Relaxed structures: Ge2BiSbTe5

In Ge2BiSbTe5, a fraction x of the Te atoms was replaced by Se. Every composition used one cell of 9 atoms with 5 of these sites, and the atoms and the lattice relaxed.

Ge2BiSbTe5 (Cm), relaxed in PBEsol (our DFT code):
{"group": "Cm", "cell": {"a": 13.47, "b": 6.059, "c": 9.515, "beta": 134.65}, "sites": [["Bi", "2a", 0.3141, 0, 0.2153], ["Ge", "2a", 0.0834, 0, 0.3614], ["Ge", "2a", 0.4856, 0, 0.991], ["Sb", "2a", 0.1833, 0.5, 0.7943], ["Te", "2a", 0.0002, 0, 0.002], ["Te", "2a", 0.1144, 0.5, 0.4058], ["Te", "2a", 0.2071, 0, 0.7993], ["Te", "2a", 0.3095, 0.5, 0.2118], ["Te", "2a", 0.4024, 0, 0.6191]]}

Ge2BiSbTe5 (Cm), relaxed in LDA (CP2K):
{"group": "Cm", "cell": {"a": 13.409, "b": 6.049, "c": 9.468, "beta": 134.46}, "sites": [["Bi", "2a", 0.3149, 0, 0.2104], ["Ge", "2a", 0.0807, 0, 0.3582], ["Ge", "2a", 0.4836, 0, 0.9843], ["Sb", "2a", 0.183, 0.5, 0.7956], ["Te", "2a", 0.0013, 0, 0.004], ["Te", "2a", 0.1157, 0.5, 0.4093], ["Te", "2a", 0.2074, 0, 0.7998], ["Te", "2a", 0.3109, 0.5, 0.2181], ["Te", "2a", 0.4026, 0, 0.6202]]}

Ge2BiSbTe4Se (Cm), relaxed in PBEsol (our DFT code):
{"group": "Cm", "cell": {"a": 13.432, "b": 5.94, "c": 9.508, "beta": 134.87}, "sites": [["Bi", "2a", 0.0911, 0, 0.7751], ["Ge", "2a", 0.2188, 0.5, 0.6464], ["Ge", "2a", 0.4882, 0, 0.9988], ["Sb", "2a", 0.3832, 0.5, 0.1981], ["Se", "2a", 0.1188, 0.5, 0.8086], ["Te", "2a", 0.0012, 0, 0.0002], ["Te", "2a", 0.2079, 0, 0.5919], ["Te", "2a", 0.2833, 0.5, 0.3825], ["Te", "2a", 0.4076, 0, 0.1983]]}

Ge2BiSbTe4Se (Cm), relaxed in LDA (CP2K):
{"group": "Cm", "cell": {"a": 13.373, "b": 5.927, "c": 9.478, "beta": 134.86}, "sites": [["Bi", "2a", 0.0914, 0, 0.7739], ["Ge", "2a", 0.2199, 0.5, 0.6502], ["Ge", "2a", 0.4872, 0, 0.9991], ["Sb", "2a", 0.381, 0.5, 0.1959], ["Se", "2a", 0.1179, 0.5, 0.8073], ["Te", "2a", 0.0022, 0, 0.0002], ["Te", "2a", 0.2093, 0, 0.5923], ["Te", "2a", 0.2835, 0.5, 0.3826], ["Te", "2a", 0.4074, 0, 0.1985]]}

Ge2BiSbTe2Se3 (Cm), relaxed in PBEsol (our DFT code):
{"group": "Cm", "cell": {"a": 12.997, "b": 5.846, "c": 9.149, "beta": 134.24}, "sites": [["Bi", "2a", 0.3173, 0, 0.2275], ["Ge", "2a", 0.0772, 0, 0.3605], ["Ge", "2a", 0.4717, 0, 0.9751], ["Sb", "2a", 0.1775, 0.5, 0.7957], ["Se", "2a", 0.2146, 0, 0.8169], ["Se", "2a", 0.3145, 0.5, 0.2078], ["Se", "2a", 0.4076, 0, 0.6188], ["Te", "2a", 0.1247, 0.5, 0.4101], ["Te", "2a", 0.4948, 0.5, 0.9876]]}

Ge2BiSbTe2Se3 (Cm), relaxed in LDA (CP2K):
{"group": "Cm", "cell": {"a": 12.891, "b": 5.83, "c": 9.067, "beta": 133.97}, "sites": [["Bi", "2a", 0.3183, 0, 0.2251], ["Ge", "2a", 0.0752, 0, 0.3589], ["Ge", "2a", 0.4701, 0, 0.9705], ["Sb", "2a", 0.1773, 0.5, 0.7972], ["Se", "2a", 0.2148, 0, 0.8164], ["Se", "2a", 0.3153, 0.5, 0.212], ["Se", "2a", 0.407, 0, 0.6198], ["Te", "2a", 0.1262, 0.5, 0.4116], ["Te", "2a", 0.4958, 0.5, 0.9884]]}

Ge2BiSbTeSe4 (Cm), relaxed in PBEsol (our DFT code):
{"group": "Cm", "cell": {"a": 12.85, "b": 5.771, "c": 9.11, "beta": 134.01}, "sites": [["Bi", "2a", 0.1835, 0.5, 0.5978], ["Ge", "2a", 0.0203, 0.5, 0.0424], ["Ge", "2a", 0.4135, 0.5, 0.1949], ["Sb", "2a", 0.3227, 0, 0.4367], ["Se", "2a", 0.0895, 0.5, 0.8011], ["Se", "2a", 0.1829, 0, 0.5679], ["Se", "2a", 0.2863, 0.5, 0.3827], ["Se", "2a", 0.3965, 0, 0.1863], ["Te", "2a", 0.0046, 0, 0.9902]]}

Ge2BiSbTeSe4 (Cm), relaxed in LDA (CP2K):
{"group": "Cm", "cell": {"a": 12.743, "b": 5.752, "c": 9.041, "beta": 133.96}, "sites": [["Bi", "2a", 0.1828, 0.5, 0.596], ["Ge", "2a", 0.0207, 0.5, 0.043], ["Ge", "2a", 0.414, 0.5, 0.195], ["Sb", "2a", 0.3228, 0, 0.4391], ["Se", "2a", 0.0912, 0.5, 0.8035], ["Se", "2a", 0.1824, 0, 0.5702], ["Se", "2a", 0.2866, 0.5, 0.3814], ["Se", "2a", 0.395, 0, 0.1833], ["Te", "2a", 0.0046, 0, 0.9886]]}

Ge2BiSbSe5 (Cm), unstable to distortion according to a learned potential, relaxed in PBEsol (our DFT code):
{"group": "Cm", "cell": {"a": 12.778, "b": 5.692, "c": 9.019, "beta": 134.52}, "sites": [["Bi", "2a", 0.3083, 0, 0.2207], ["Ge", "2a", 0.0856, 0, 0.3649], ["Ge", "2a", 0.4842, 0, 0.9919], ["Sb", "2a", 0.1814, 0.5, 0.7855], ["Se", "2a", 0.0025, 0, 0.0104], ["Se", "2a", 0.1034, 0.5, 0.3953], ["Se", "2a", 0.2133, 0, 0.8077], ["Se", "2a", 0.3108, 0.5, 0.2002], ["Se", "2a", 0.4105, 0, 0.6236]]}

Ge2BiSbSe5 (Cm), unstable to distortion according to a learned potential, relaxed in LDA (CP2K):
{"group": "Cm", "cell": {"a": 12.653, "b": 5.668, "c": 8.932, "beta": 134.34}, "sites": [["Bi", "2a", 0.3098, 0, 0.2192], ["Ge", "2a", 0.0842, 0, 0.363], ["Ge", "2a", 0.4832, 0, 0.988], ["Sb", "2a", 0.1815, 0.5, 0.787], ["Se", "2a", 0.0028, 0, 0.0108], ["Se", "2a", 0.1053, 0.5, 0.3968], ["Se", "2a", 0.2133, 0, 0.807], ["Se", "2a", 0.3107, 0.5, 0.204], ["Se", "2a", 0.4091, 0, 0.6241]]}
